Relaxed structures: YCo5

The amount of Fe in YCo5 was varied, by putting it in place of one Co atom (6-fold site) in cells of 36, 18 and 12 atoms. In each cell the atoms and the lattice relaxed.

Fe substituting for Co (6-fold site) in YCo5 (P6/mmm), 3.33% Fe, spin-polarized, relaxed in PBEsol (Quantum ESPRESSO):
{"group": "P-62m", "cell": {"a": 8.394, "c": 7.791}, "sites": [["Co", "1b", 0, 0, 0.5], ["Co", "2c", "1/3", "2/3", 0], ["Co", "2d", "1/3", "2/3", 0.5], ["Co", "3f", 0, 0.6729, 0], ["Co", "3g", 0, 0.6686, 0.5], ["Co", "6i", 0, 0.8329, 0.2509], ["Co", "12l", 0.1666, 0.6667, 0.25], ["Fe", "1a", 0, 0, 0], ["Y", "3f", 0, 0.3387, 0], ["Y", "3g", 0, 0.3343, 0.5]]}

Fe substituting for Co (6-fold site) in YCo5 (P6/mmm), 6.67% Fe, spin-polarized, relaxed in PBEsol (Quantum ESPRESSO):
{"group": "R32", "cell": {"a": 8.407, "c": 11.671}, "sites": [["Co", "6c", 0, 0, 0.166], ["Co", "9d", 0, 0.1671, 0], ["Co", "9e", 0, 0.3276, 0.5], ["Co", "18f", 0.0003, 0.1672, 0.3323], ["Fe", "3b", 0, 0, 0.5], ["Y", "9e", 0, 0.6617, 0.5]]}

Fe substituting for Co (6-fold site) in YCo5 (P6/mmm), 10% Fe, spin-polarized, relaxed in PBEsol (Quantum ESPRESSO):
12
Lattice="4.8621 0 0 -2.4311 4.2107 0 0 0 7.7767" pbc="T T T"
Y 0 0 0
Co 2.431 1.404 0
Fe 0 2.807 0
Co 2.431 0.006 1.951
Co 1.22 2.103 1.951
Co 3.642 2.103 1.951
Y 0 0 3.888
Co 2.431 1.404 3.888
Co 0 2.807 3.888
Co 2.431 0.006 5.826
Co 1.22 2.103 5.826
Co 3.642 2.103 5.826

Fe substituting for Co (6-fold site) in YCo5 (P6/mmm), 10% Fe, spin-polarized, relaxed in PBE (VASP):
12
Lattice="4.9412 0 0 -2.4706 4.2792 0 0 0 7.8662" pbc="T T T"
Y 0 0 0
Co 2.471 1.426 0
Fe 0 2.853 0
Co 2.471 0.006 1.973
Co 1.24 2.137 1.973
Co 3.701 2.137 1.973
Y 0 0 3.933
Co 2.471 1.426 3.933
Co 0 2.853 3.933
Co 2.471 0.006 5.893
Co 1.24 2.137 5.893
Co 3.701 2.137 5.893
